Relaxed structures: Zr3Co8Zn

One point defect at a time was put into Zr3Co8Zn: Zr vacancy (next to 12 Co and 4 Zr); Co-on-Zr antisite (next to 12 Co and 4 Zr). The perfect cell has 36 atoms. Its lattice was held, and the atoms relaxed.

Zr3Co8Zn (Cm), spin-polarized, relaxed in r2SCAN:
{"group": "Cm", "cell": {"a": 8.397, "b": 4.848, "c": 8.414, "beta": 109.43}, "sites": [["Co", "2a", 0.0668, 0.5, 0.201], ["Co", "2a", 0.067, 0, 0.7038], ["Co", "2a", 0.3176, 0.5, 0.4527], ["Co", "2a", 0.3178, 0, 0.9533], ["Co", "4b", 0.3171, 0.2497, 0.201], ["Co", "4b", 0.3184, 0.2514, 0.7038], ["Zn", "2a", 0.1338, 0.5, 0.9014], ["Zr", "2a", 0.0002, 0, 0.0007], ["Zr", "2a", 0.0126, 0.5, 0.5379], ["Zr", "2a", 0.1286, 0, 0.3855]]}

Zr3Co8Zn (started in Cm), spin-polarized, relaxed in PBEsol (doubtful: it relaxed to a cell whose proportions differ from the given one's by over 8%):
{"group": "R3m", "cell": {"a": 4.751, "c": 23.344}, "sites": [["Co", "3a", 0, 0, 0.3173], ["Co", "3a", 0, 0, 0.8176], ["Co", "9b", 0.1678, 0.3356, 0.4006], ["Co", "9b", 0.168, 0.3361, 0.9015], ["Zn", "3a", 0, 0, 0.6334], ["Zr", "3a", 0, 0, 0], ["Zr", "3a", 0, 0, 0.1282], ["Zr", "3a", 0, 0, 0.5124]]}

A neutral Zr vacancy (next to 12 Co and 4 Zr) in Zr3Co8Zn (Cm), 36-atom cell, spin-polarized, relaxed in r2SCAN:
35
Lattice="0 8.397 0 -7.272 4.1985 0 0 -2.799 7.9343" pbc="T T T"
Zr -2.416 4.194 0.001
Zr -0.008 8.393 0.001
Co -2.416 1.403 0.377
Co -4.848 5.598 0.362
Co -0.008 5.602 0.377
Zn -4.848 2.756 0.85
Zn -7.237 7.026 0.854
Zn -2.459 7.026 0.854
Co -4.848 7.049 2.183
Co -6.089 4.889 2.283
Co -3.607 4.889 2.283
Co -6.034 9.138 2.3
Co -3.662 9.138 2.3
Co -1.249 0.636 2.38
Co -2.367 2.78 2.378
Co -1.175 4.834 2.38
Co -0.057 6.979 2.378
Zr -4.848 3.175 3.815
Zr -6.921 6.809 3.821
Zr -2.775 6.809 3.821
Co -4.848 8.512 4.316
Co -0.081 -0.055 4.358
Co -2.343 4.143 4.358
Zr -2.419 1.399 4.812
Zr -0.005 5.597 4.812
Co -0.016 1.395 6.331
Co -6.08 3.485 6.338
Co -3.616 3.485 6.338
Co -2.408 5.594 6.331
Co -6.066 7.727 6.316
Co -3.63 7.727 6.316
Co -1.22 -0.708 6.376
Co -4.848 1.403 6.351
Co -1.204 3.491 6.376
Zr -4.848 5.621 7.629

A neutral Zr vacancy (next to 12 Co and 4 Zr) in Zr3Co8Zn (Cm), 36-atom cell, spin-polarized, relaxed in PBEsol (doubtful: it relaxed to a cell whose proportions differ from the given one's by over 8%):
35
Lattice="0 8.2291 0 -7.1266 4.1145 0 0 -2.743 7.7814" pbc="T T T"
Co -4.751 5.495 0.335
Co -2.387 1.366 0.369
Co -7.115 9.595 0.369
Zn -4.751 2.715 0.853
Zn -7.099 6.876 0.857
Zn -2.403 6.876 0.857
Co -5.948 4.8 2.238
Co -3.554 4.8 2.238
Co -4.751 6.89 2.183
Co -1.239 0.636 2.319
Co -2.316 2.725 2.319
Co -1.137 4.751 2.319
Co -0.059 6.84 2.319
Co -5.906 8.964 2.27
Co -3.597 8.964 2.27
Zr -4.751 3.059 3.748
Zr -6.842 6.698 3.753
Zr -2.66 6.698 3.753
Co -4.751 8.325 4.244
Co -0.092 -0.049 4.257
Co -2.283 4.066 4.257
Zr -2.377 1.37 4.721
Zr -7.125 9.599 4.721
Co -1.2 -0.693 6.232
Co -0.028 1.342 6.214
Co -4.751 1.383 6.212
Co -5.981 3.422 6.201
Co -3.521 3.422 6.201
Co -1.176 3.422 6.232
Co -2.348 5.457 6.214
Co -5.924 7.582 6.21
Co -3.578 7.582 6.21
Zr -4.751 5.489 7.517
Zr -2.373 1.37 7.764
Zr -0.002 5.485 7.764

A neutral Co-on-Zr antisite (next to 12 Co and 4 Zr) in Zr3Co8Zn (Cm), 36-atom cell, spin-polarized, relaxed in r2SCAN:
36
Lattice="0 8.397 0 -7.272 4.1985 0 0 -2.799 7.9343" pbc="T T T"
Zr -0.005 0.002 0.004
Zr -2.419 4.201 0.004
Co -2.411 1.41 0.363
Co -4.848 5.582 0.396
Co -0.013 5.609 0.363
Zn -4.848 2.762 0.819
Zn -7.241 7.022 0.828
Zn -2.455 7.022 0.828
Co -4.848 7.019 2.295
Co -6.042 9.129 2.313
Co -3.654 9.129 2.313
Co -1.238 0.659 2.37
Co -2.384 2.787 2.371
Co -6.076 4.889 2.364
Co -3.62 4.889 2.364
Co -1.186 4.858 2.37
Co -0.04 6.985 2.371
Zr -4.848 3.007 3.75
Zr -7.073 6.895 3.758
Zr -2.623 6.895 3.758
Co -0.018 -0.014 4.344
Co -2.406 4.185 4.344
Co -4.848 8.428 4.307
Zr -2.423 1.403 4.843
Zr -0.001 5.601 4.843
Co -4.848 5.584 4.856
Co -6.037 3.511 6.331
Co -3.659 3.511 6.331
Co -7.249 5.611 6.317
Co -2.447 5.611 6.317
Co -6.056 7.676 6.305
Co -3.64 7.676 6.305
Co -1.198 -0.689 6.353
Co -4.848 1.381 6.356
Co -1.226 3.51 6.353
Zr -4.848 5.606 7.729

A neutral Co-on-Zr antisite (next to 12 Co and 4 Zr) in Zr3Co8Zn (Cm), 36-atom cell, spin-polarized, relaxed in PBEsol (doubtful: it relaxed to a cell whose proportions differ from the given one's by over 8%):
36
Lattice="0 8.2291 0 -7.1266 4.1145 0 0 -2.743 7.7814" pbc="T T T"
Co -2.373 1.372 0.375
Co -4.751 5.485 0.354
Co -0.003 5.487 0.375
Zn -4.751 2.723 0.818
Zn -7.106 6.871 0.819
Zn -2.396 6.871 0.819
Co -1.221 0.656 2.312
Co -2.343 2.728 2.312
Co -5.931 4.808 2.29
Co -3.572 4.808 2.29
Co -1.155 4.771 2.312
Co -0.032 6.843 2.312
Co -4.751 6.855 2.27
Co -5.922 8.946 2.288
Co -3.58 8.946 2.288
Zr -4.751 2.915 3.688
Zr -6.976 6.772 3.687
Zr -2.526 6.772 3.687
Co -4.751 8.22 4.246
Co -7.125 4.118 4.253
Co -2.378 4.118 4.253
Zr -2.376 1.372 4.755
Zr 0 5.486 4.755
Co -4.751 5.482 4.86
Co -1.178 -0.68 6.224
Co -4.751 1.358 6.216
Co -5.934 3.449 6.179
Co -3.568 3.449 6.179
Co -1.198 3.435 6.224
Co -7.107 5.485 6.182
Co -2.395 5.485 6.182
Co -5.927 7.528 6.178
Co -3.575 7.528 6.178
Zr -4.751 5.49 7.627
Zr -2.376 1.372 7.771
Zr 0 5.486 7.771
